Ga8Te2Se5S (P3m1)

Ga8Te2Se5S was derived from In8Te2Se5S (P3m1; itself made from InSe by substitution) by replacing In by Ga.

The geometry is from PBE+D3(BJ) (GPAW, 550 eV cutoff) under symmetry constraints. Single-point runs followed with the hybrid HSE06@PBE (GPAW). Values from the machine-learned potential PET-MAD-S 1.6+D3(BJ) follow a separate relaxation.

Computing times, on virtual CPUs of a shared server
Method | k-points | One run
PBE+D3(BJ) (GPAW) | 8×8×1 | 2.7 min on 4 CPUs
HSE06@PBE (GPAW) | 5×5×1 | 2.3 min on 4 CPUs
PET-MAD-S 1.6+D3(BJ) | n/a | under 1 s on 1 CPU
One run is the wall time to compute the 16-atom cell from scratch, at fixed geometry with those k-points, plus any analysis of its bands, orbitals and charges, which differs between methods.

Spin-orbit coupling is left out of the properties listed below, though the crystal holds Te. The formation energy's elemental references include the S8 molecule.

The crystal is trigonal (P3m1). Its primitive cell in extended XYZ format, in Å:
16
Lattice="3.8377 0 0 -1.9188 3.3235 0 0 0 32.134" pbc="T T T"
S 0 0 6.457
Se 1.919 1.108 9.561
Se 0 0 1.861
Se 1.919 1.108 14.329
Se 1.919 1.108 25.747
Se 0 0 17.489
Ga 1.919 1.108 5.48
Ga 0 0 13.173
Ga 0 0 10.718
Ga 1.919 1.108 3.021
Ga 1.919 1.108 21.093
Ga 0 0 29.352
Ga 0 0 26.908
Ga 1.919 1.108 18.649
Te 0 0 22.486
Te 1.919 1.108 30.746

Property | Method and value
Band gap (eV) | PBE+D3(BJ) gives 0.39, HSE06@PBE gives 0.98
Formation energy (eV/atom) | PBE+D3(BJ) gives −0.496, PET-MAD-S 1.6+D3(BJ) gives −0.615
Volume per atom (Å³) | PBE+D3(BJ) gives 25.62, PET-MAD-S 1.6+D3(BJ) gives 25.41
Bulk modulus (GPa) | PET-MAD-S 1.6+D3(BJ) gives 32

In PBE+D3(BJ) the gap is direct; the valence edge is mainly Te p.

At 0 K, PET-MAD-S 1.6+D3(BJ) finds no imaginary vibration in a supercell of 64 atoms.